Relaxed structures: PbSe

Films of PbSe with (110) faces were cut to different thicknesses. Each has the bulk's composition, and bare surfaces. The in-plane lattice was held at the bulk's, and all atoms relaxed.

The (110) surface of PbSe (Fm-3m), 6.6 Å film, relaxed in r2SCAN (VASP):
6
Lattice="4.3692 0 0 0 6.179 0 0 0 17.397" pbc="T T F"
Se 2.185 0 6.61
Pb 2.185 3.09 6.642
Pb 0 0 8.698
Se 0 3.09 8.698
Se 2.185 0 10.787
Pb 2.185 3.09 10.755

The (110) surface of PbSe (Fm-3m), 8.8 Å film, relaxed in r2SCAN (VASP):
8
Lattice="4.3692 0 0 0 6.179 0 0 0 19.5954" pbc="T T F"
Pb 2.185 3.09 6.535
Se 2.185 0 6.641
Se 0 3.09 8.37
Pb 0 0 8.492
Pb 2.185 3.09 11.103
Se 2.185 0 11.225
Se 0 3.09 12.955
Pb 0 0 13.061

The (110) surface of PbSe (Fm-3m), 11.0 Å film, relaxed in r2SCAN (VASP):
10
Lattice="4.3692 0 0 0 6.179 0 0 0 21.7939" pbc="T T F"
Se 2.185 0 6.607
Pb 2.185 3.09 6.684
Pb 0 0 8.589
Se 0 3.09 8.625
Se 2.185 0 10.897
Pb 2.185 3.09 10.897
Pb 0 0 13.204
Se 0 3.09 13.169
Pb 2.185 3.09 15.11
Se 2.185 0 15.187

The (110) surface of PbSe (Fm-3m), 13.2 Å film, relaxed in r2SCAN (VASP):
12
Lattice="4.3692 0 0 0 6.179 0 0 0 23.9924" pbc="T T F"
Pb 2.185 3.09 6.541
Se 2.185 0 6.572
Pb 0 0 8.448
Se 0 3.09 8.395
Pb 2.185 3.09 11.011
Se 2.185 0 11.068
Se 0 3.09 12.924
Pb 0 0 12.981
Pb 2.185 3.09 15.545
Se 2.185 0 15.598
Se 0 3.09 17.42
Pb 0 0 17.451
